Relaxed structures: La3SnN2

In La3SnN2, every Sn atom was replaced by Ge, Hf or Pb. Each began in the structure of La3SnN2, and the atoms and the lattice relaxed within its symmetry.

La3SnN2 (I4/mmm), unstable to distortion according to a learned potential, relaxed in mBEEF (VASP):
{"group": "I4/mmm", "cell": {"a": 4.855, "c": 12.355}, "sites": [["La", "2a", 0, 0, 0], ["La", "4d", 0, 0.5, 0.25], ["N", "4e", 0, 0, 0.1943], ["Sn", "2b", 0, 0, 0.5]]}

La3GeN2 (I4/mmm), unstable to distortion according to a learned potential, relaxed in PBEsol (VASP):
{"group": "I4/mmm", "cell": {"a": 4.784, "c": 12.167}, "sites": [["Ge", "2b", 0, 0, 0.5], ["La", "2a", 0, 0, 0], ["La", "4d", 0, 0.5, 0.25], ["N", "4e", 0, 0, 0.1941]]}

La3GeN2 (I4/mmm), unstable to distortion according to a learned potential, relaxed in mBEEF (VASP):
{"group": "I4/mmm", "cell": {"a": 4.791, "c": 12.354}, "sites": [["Ge", "2b", 0, 0, 0.5], ["La", "2a", 0, 0, 0], ["La", "4d", 0, 0.5, 0.25], ["N", "4e", 0, 0, 0.1934]]}

La3HfN2 (I4/mmm), relaxed in PBEsol (VASP):
{"group": "I4/mmm", "cell": {"a": 5.251, "c": 9.283}, "sites": [["Hf", "2b", 0, 0, 0.5], ["La", "2a", 0, 0, 0], ["La", "4d", 0, 0.5, 0.25], ["N", "4e", 0, 0, 0.2724]]}

La3HfN2 (I4/mmm), relaxed in mBEEF (VASP):
{"group": "I4/mmm", "cell": {"a": 5.304, "c": 9.277}, "sites": [["Hf", "2b", 0, 0, 0.5], ["La", "2a", 0, 0, 0], ["La", "4d", 0, 0.5, 0.25], ["N", "4e", 0, 0, 0.2727]]}

La3PbN2 (I4/mmm), relaxed in PBEsol (VASP):
{"group": "I4/mmm", "cell": {"a": 4.862, "c": 12.161}, "sites": [["La", "2a", 0, 0, 0], ["La", "4d", 0, 0.5, 0.25], ["N", "4e", 0, 0, 0.1957], ["Pb", "2b", 0, 0, 0.5]]}

La3PbN2 (I4/mmm), relaxed in mBEEF (VASP):
{"group": "I4/mmm", "cell": {"a": 4.863, "c": 12.412}, "sites": [["La", "2a", 0, 0, 0], ["La", "4d", 0, 0.5, 0.25], ["N", "4e", 0, 0, 0.1941], ["Pb", "2b", 0, 0, 0.5]]}

La3PbN2 (I4/mmm), held on the lattice of La3SnN2, relaxed in r2SCAN (VASP):
{"group": "I4/mmm", "cell": {"a": 4.891, "c": 12.353}, "sites": [["La", "2a", 0, 0, 0], ["La", "4d", 0, 0.5, 0.25], ["N", "4e", 0, 0, 0.1954], ["Pb", "2b", 0, 0, 0.5]]}

La3PbN2 (I4/mmm), held on the lattice of La3SnN2, relaxed in PBEsol (VASP):
{"group": "I4/mmm", "cell": {"a": 4.849, "c": 12.133}, "sites": [["La", "2a", 0, 0, 0], ["La", "4d", 0, 0.5, 0.25], ["N", "4e", 0, 0, 0.1957], ["Pb", "2b", 0, 0, 0.5]]}

La3PbN2 (I4/mmm), held on the lattice of La3SnN2, relaxed in mBEEF (VASP):
{"group": "I4/mmm", "cell": {"a": 4.855, "c": 12.355}, "sites": [["La", "2a", 0, 0, 0], ["La", "4d", 0, 0.5, 0.25], ["N", "4e", 0, 0, 0.1943], ["Pb", "2b", 0, 0, 0.5]]}
